Cs4GaNbBr12 (R-3m)

Cs4GaNbBr12 was derived from Cs4InNbBr12 (R-3m; itself made from Cs2SnCl6 by substitution) by replacing In by Ga.

Structure relaxed by PBE in the program VASP. Also run on that structure: the hybrid HSE06@PBE (GPAW). Relaxed separately: the machine-learned potential SevenNet-l3i5.

Computing times, on virtual CPUs of a shared server
Method | k-points | One run
PBE (VASP) | 3×3×3 | not given
HSE06@PBE (GPAW) | 2×2×2 | 5 min on 6 CPUs
SevenNet-l3i5 | n/a | under 1 s on 1 CPU
One run is the wall time to compute the 18-atom cell from scratch, at fixed geometry with those k-points, plus any analysis of its bands, orbitals and charges, which differs between methods.

The formation energy's elemental references include the Br2 molecule.

The crystal is trigonal (R-3m). Its primitive cell in POSCAR format:
Cs4GaNbBr12
1.0
7.9211 0 0
3.9605 -6.8599 0
-3.9605 2.2866 -13.0066
Br Nb Ga Cs
12 1 1 4
Direct
0.8845 0.8845 0.116
0.6141 0.159 0.3871
0.347 0.8845 0.116
0.6141 0.6141 0.3871
0.8845 0.347 0.116
0.159 0.6141 0.3871
0.3859 0.3859 0.6129
0.1155 0.653 0.884
0.841 0.3859 0.6129
0.1155 0.1155 0.884
0.3859 0.841 0.6129
0.653 0.1155 0.884
0.5 0.5 0.5
0 0 0
0.365 0.365 0.095
0.1126 0.1126 0.3376
0.8874 0.8874 0.6624
0.635 0.635 0.905

Property | Method and value
Band gap (eV) | PBE gives 0.37, HSE06@PBE gives 1.82
Formation energy (eV/atom) | PBE gives −1.402, SevenNet-l3i5 gives −1.399
Volume per atom (Å³) | PBE gives 39.26, SevenNet-l3i5 gives 40.07
Bulk modulus (GPa) | SevenNet-l3i5 gives 7
Harmonic-mean hole mass (m_e) | PBE gives 2.42

In PBE the gap is direct; the valence edge is mainly Br p; the conduction edge is mainly Nb d. Local-orbital optB88-vdW in the program CP2K disagrees on the volume per atom, giving 34.53 Å³.

At 0 K, SevenNet-l3i5 finds no imaginary vibration in a supercell of 72 atoms.